Relaxed structures: LaAu7Zn5

In LaAu7Zn5, one Au atom in 14 (next to 9 Au, 1 La and 4 Zn) was replaced by Cu, In or Pt. All runs used one cell of 26 atoms, in which the atoms and the lattice relaxed.

LaAu7Zn5 (C2), relaxed in r2SCAN:
{"group": "C2", "cell": {"a": 10.617, "b": 9.16, "c": 5.259, "beta": 117.22}, "sites": [["Au", "2a", 0, 0.3452, 0], ["Au", "2a", 0, 0.6649, 0], ["Au", "2b", 0, 0.2207, 0.5], ["Au", "4c", 0.1556, 0.4979, 0.68], ["Au", "4c", 0.1982, 0.979, 0.6847], ["La", "2a", 0, 0.0005, 0], ["Zn", "2b", 0, 0.7568, 0.5], ["Zn", "4c", 0.2472, 0.7338, 0.4946], ["Zn", "4c", 0.2484, 0.2394, 0.9953]]}

LaAu7Zn5 (C2), relaxed in PBEsol:
{"group": "C2", "cell": {"a": 10.536, "b": 9.11, "c": 5.189, "beta": 117.54}, "sites": [["Au", "2a", 0, 0.3472, 0], ["Au", "2a", 0, 0.6615, 0], ["Au", "2b", 0, 0.2176, 0.5], ["Au", "4c", 0.1534, 0.4963, 0.6727], ["Au", "4c", 0.2009, 0.9807, 0.6903], ["La", "2a", 0, 0.0002, 0], ["Zn", "2b", 0, 0.7604, 0.5], ["Zn", "4c", 0.2477, 0.7351, 0.4961], ["Zn", "4c", 0.249, 0.2387, 0.9969]]}

Cu substituting for Au (next to 9 Au, 1 La and 4 Zn) in LaAu7Zn5 (C2), 1 in 14, relaxed in r2SCAN:
26
Lattice="-2.7508 4.7758 -4.5908 2.7508 -4.7758 -4.5908 -7.6905 -4.4594 4.5908" pbc="T T T"
La 0 0 -9.174
Zn -1.206 -2.349 -6.8
Zn -3.856 -2.224 -6.725
Zn -1.381 2.346 -6.722
Au 0 0 -6.044
La -2.47 -4.618 -4.584
Au -2.354 -1.36 -4.576
Au -2.833 1.526 -4.57
Au 0.178 -2.793 -4.395
Au -5.023 -2.668 -4.396
Cu 0 0 -3.248
Au -5.221 0.158 -3.113
Zn 0.14 -4.707 -2.376
Zn -5.08 -4.528 -2.376
Zn -3.71 -6.96 -2.203
Zn -1.23 -2.275 -2.203
Zn -6.485 -2.11 -2.209
Zn -6.31 -6.806 -2.131
Zn -3.835 -2.235 -2.134
Au -2.477 0.073 -2.061
Au -7.964 0.243 -2.061
Au -2.47 -4.618 -1.5
Au -4.858 -5.985 0.021
Au -5.336 -3.1 0.015
Au -2.668 -1.792 0.195
Au -7.869 -1.666 0.195

Cu substituting for Au (next to 9 Au, 1 La and 4 Zn) in LaAu7Zn5 (C2), 1 in 14, relaxed in PBEsol:
26
Lattice="-2.6926 4.716 -4.5563 2.6926 -4.716 -4.5563 -7.6255 -4.46 4.5563" pbc="T T T"
La 0 0 -9.097
Zn -1.213 -2.322 -6.741
Zn -3.822 -2.226 -6.695
Zn -1.352 2.321 -6.689
Au 0 0 -5.951
La -2.466 -4.588 -4.552
Au -2.381 -1.353 -4.525
Au -2.756 1.483 -4.52
Au -5.006 -2.655 -4.384
Au 0.143 -2.747 -4.381
Cu 0 0 -3.219
Au -5.159 0.128 -3.122
Zn 0.113 -4.66 -2.382
Zn -5.046 -4.517 -2.382
Zn -3.709 -6.91 -2.183
Zn -1.224 -2.266 -2.183
Zn -6.412 -2.138 -2.185
Zn -6.274 -6.781 -2.133
Zn -3.804 -2.234 -2.138
Au -2.468 0.063 -2.017
Au -7.85 0.193 -2.017
Au -2.466 -4.588 -1.458
Au -4.87 -5.943 0.036
Au -5.245 -3.107 0.031
Au -2.619 -1.805 0.173
Au -7.768 -1.713 0.176

In substituting for Au (next to 9 Au, 1 La and 4 Zn) in LaAu7Zn5 (C2), 1 in 14, relaxed in r2SCAN:
26
Lattice="-2.5946 4.7558 -4.6253 2.5946 -4.7558 -4.6253 -7.8254 -4.7782 4.6253" pbc="T T T"
La 0 0 -9.237
Zn -3.929 -2.427 -6.83
Zn -1.294 -2.417 -6.825
Zn -1.276 2.311 -6.77
Au 0 0 -6.192
La -2.615 -4.767 -4.606
Au -2.641 -1.507 -4.625
Au -2.603 1.465 -4.582
Au -5.21 -2.901 -4.435
Au -0.028 -2.885 -4.416
In 0 0 -3.436
Au -5.21 -0.011 -3.138
Zn -0.016 -4.801 -2.39
Zn -5.215 -4.733 -2.39
Zn -6.531 -2.362 -2.2
Zn -3.897 -2.351 -2.205
Zn -6.549 -7.09 -2.145
Zn -3.901 -7.077 -2.139
Zn -1.33 -2.457 -2.139
Au -7.899 -0.014 -2.028
Au -2.521 -0.008 -2.028
Au -2.615 -4.767 -1.502
Au -5.222 -6.244 0.043
Au -5.184 -3.271 0
Au -7.797 -1.893 0.21
Au -2.615 -1.878 0.191

In substituting for Au (next to 9 Au, 1 La and 4 Zn) in LaAu7Zn5 (C2), 1 in 14, relaxed in PBEsol:
26
Lattice="-2.5704 4.7105 -4.5949 2.5704 -4.7105 -4.5949 -7.727 -4.7188 4.5949" pbc="T T T"
La 0 0 -9.165
Zn -3.873 -2.389 -6.785
Zn -1.282 -2.386 -6.778
Zn -1.269 2.289 -6.732
Au 0 0 -6.122
La -2.578 -4.715 -4.578
Au -2.599 -1.465 -4.575
Au -2.585 1.434 -4.543
Au -5.146 -2.843 -4.422
Au -0.014 -2.841 -4.405
In 0 0 -3.384
Au -5.149 -0.004 -3.16
Zn -0.013 -4.75 -2.403
Zn -5.144 -4.679 -2.403
Zn -6.445 -2.333 -2.183
Zn -3.854 -2.329 -2.19
Zn -6.458 -7.007 -2.137
Zn -3.846 -6.998 -2.141
Zn -1.311 -2.431 -2.141
Au -7.787 -0.004 -1.991
Au -2.511 -0.004 -1.991
Au -2.578 -4.715 -1.456
Au -5.128 -3.254 0.02
Au -5.142 -6.153 0.052
Au -7.713 -1.878 0.19
Au -2.581 -1.876 0.173

Pt substituting for Au (next to 9 Au, 1 La and 4 Zn) in LaAu7Zn5 (C2), 1 in 14, relaxed in r2SCAN:
26
Lattice="-2.769 4.7395 -4.5803 2.769 -4.7395 -4.5803 -7.8105 -4.456 4.5803" pbc="T T T"
Zn 1.402 -2.415 -6.755
Zn -1.228 -2.303 -6.789
Zn -3.911 -2.168 -6.681
Au 0 0 -6.076
Au -2.42 -1.366 -4.555
Au -2.844 1.52 -4.571
Au 0.161 -2.752 -4.414
Au -5.115 -2.651 -4.365
Au -5.29 0.142 -3.161
Pt 0 0 -3.022
Zn -5.186 -4.554 -2.383
Zn 0.144 -4.641 -2.383
Zn -3.766 -6.951 -2.202
Zn -6.583 -2.153 -2.209
Zn -1.275 -2.244 -2.202
Zn -9.212 -2.041 -2.174
Zn -3.899 -2.288 -2.101
Au -2.678 0.056 -2.004
Au -7.902 0.227 -2.004
Au -2.521 -4.598 -1.533
La 0 0 -0.066
Au -4.966 -5.976 0.009
Au -5.39 -3.09 0.025
La -5.29 0.142 -0.008
Au -2.695 -1.805 0.215
Au -7.972 -1.704 0.167

Pt substituting for Au (next to 9 Au, 1 La and 4 Zn) in LaAu7Zn5 (C2), 1 in 14, relaxed in PBEsol:
26
Lattice="-2.7022 4.6834 -4.5462 2.7022 -4.6834 -4.5462 -7.732 -4.4675 4.5462" pbc="T T T"
Zn 1.363 -2.371 -6.709
Zn -1.236 -2.282 -6.729
Zn -3.871 -2.189 -6.66
Au 0 0 -5.992
Au -2.445 -1.36 -4.502
Au -2.754 1.476 -4.516
Au 0.117 -2.709 -4.388
Au -5.089 -2.641 -4.358
Au -5.217 0.108 -3.155
Pt 0 0 -3.051
Zn 0.11 -4.608 -2.388
Zn -5.139 -4.543 -2.388
Zn -3.765 -6.908 -2.174
Zn -6.496 -2.185 -2.183
Zn -1.265 -2.243 -2.174
Zn -9.095 -2.096 -2.163
Zn -3.861 -2.278 -2.114
Au -2.633 0.05 -1.964
Au -7.801 0.166 -1.964
Au -2.515 -4.575 -1.489
La 0 0 -0.067
Au -4.978 -5.943 0.03
Au -5.287 -3.107 0.045
La -5.217 0.108 -0.006
Au -7.849 -1.759 0.158
Au -2.643 -1.827 0.188
